Relaxed structures: AgGaO2

Biaxial strain was applied to AgGaO2 in the (0001) plane. Positive strain is tensile. The atoms and the rest of the lattice relaxed, so that the only stress is the imposed one.

AgGaO2 (P63/mmc), -1.2% biaxial strain in the (0001) plane, relaxed in PBE (VASP):
{"group": "P6_3/mmc", "cell": {"a": 3.002, "c": 12.576}, "sites": [["Ag", "2c", "1/3", "2/3", 0.25], ["Ga", "2a", 0, 0, 0], ["O", "4f", "1/3", "2/3", 0.0816]]}

AgGaO2 (P63/mmc), -2.4% biaxial strain in the (0001) plane, relaxed in PBE (VASP):
{"group": "P6_3/mmc", "cell": {"a": 2.966, "c": 12.63}, "sites": [["Ag", "2c", "1/3", "2/3", 0.25], ["Ga", "2a", 0, 0, 0], ["O", "4f", "1/3", "2/3", 0.0823]]}

AgGaO2 (P63/mmc), -3.6% biaxial strain in the (0001) plane, relaxed in PBE (VASP):
{"group": "P6_3/mmc", "cell": {"a": 2.929, "c": 12.684}, "sites": [["Ag", "2c", "1/3", "2/3", 0.25], ["Ga", "2a", 0, 0, 0], ["O", "4f", "1/3", "2/3", 0.0829]]}

AgGaO2 (P63/mmc), -3.6% biaxial strain in the (0001) plane, other dimensions held, relaxed in PBE (VASP):
{"group": "P6_3/mmc", "cell": {"a": 2.929, "c": 12.523}, "sites": [["Ag", "2c", "1/3", "2/3", 0.25], ["Ga", "2a", 0, 0, 0], ["O", "4f", "1/3", "2/3", 0.0829]]}
